Triclinic HfZr2Si3N8 from first principles

HfZr2Si3N8 was built from Hf3Si3N8 (R3; itself made from Si3N4 by substitution) by replacing 66.7% of the Hf by Zr in an ordered pattern.

Method
The DFT code relaxed the cell in PBEsol, with the DFT code's soft PAW datasets, plane waves to 420 eV, Gaussian smearing of 0.02 eV. A copy was also relaxed with the machine-learned potential PET-OMat-S.

Computing times, on virtual CPUs of a shared Intel Xeon (Granite Rapids) server
Method | k-points | One run
PBEsol | 5×5×5 | 2.7 min on 1 CPU
PET-OMat-S | n/a | under 1 s on 1 CPU
One run is the wall time to compute the 14-atom cell from scratch, at fixed geometry with those k-points, plus any analysis of its bands, orbitals and charges, which differs between methods.

In PBEsol, the conduction edge lies off the points of symmetry and was only roughly located, which at times puts the electron mass 10% or more off.

Properties
Property | Method and value
Band gap (eV) | PBEsol gives 2.50
Formation energy (eV/atom) | PBEsol gives −1.214, PET-OMat-S gives −1.176
Volume per atom (Å³) | PBEsol gives 11.61, PET-OMat-S gives 11.98
Mean static permittivity | PBEsol gives 20.5
Bulk modulus (GPa) | PBEsol gives 159, PET-OMat-S gives 153
Harmonic-mean electron mass (m_e) | PBEsol gives 1.049

In PBEsol the gap is direct; the valence edge is mainly N p.

Stability
At 0 K, PBEsol finds no imaginary vibration at the zone centre.

Structure
The crystal is triclinic (P1). Its primitive cell in extended XYZ format, in Å:
14
Lattice="4.5898 2.6548 2.2366 -4.576 2.643 2.2222 -0.0034 -5.2996 2.2316" pbc="T T T"
N 2.435 -0.699 2.468
N 0.005 -0.001 3.844
N 2.182 -1.669 5.192
N 0.368 2.714 5.195
N -0.593 2.459 2.459
N -1.818 -1.766 2.465
N -2.538 -1.046 5.182
N 0.011 0.002 6.569
Si -1.254 -1.282 4.074
Si -0.468 1.729 4.073
Si 1.742 -0.45 4.079
Zr 2.938 1.71 2.645
Zr -2.938 1.682 2.639
Hf 0.012 -3.397 2.639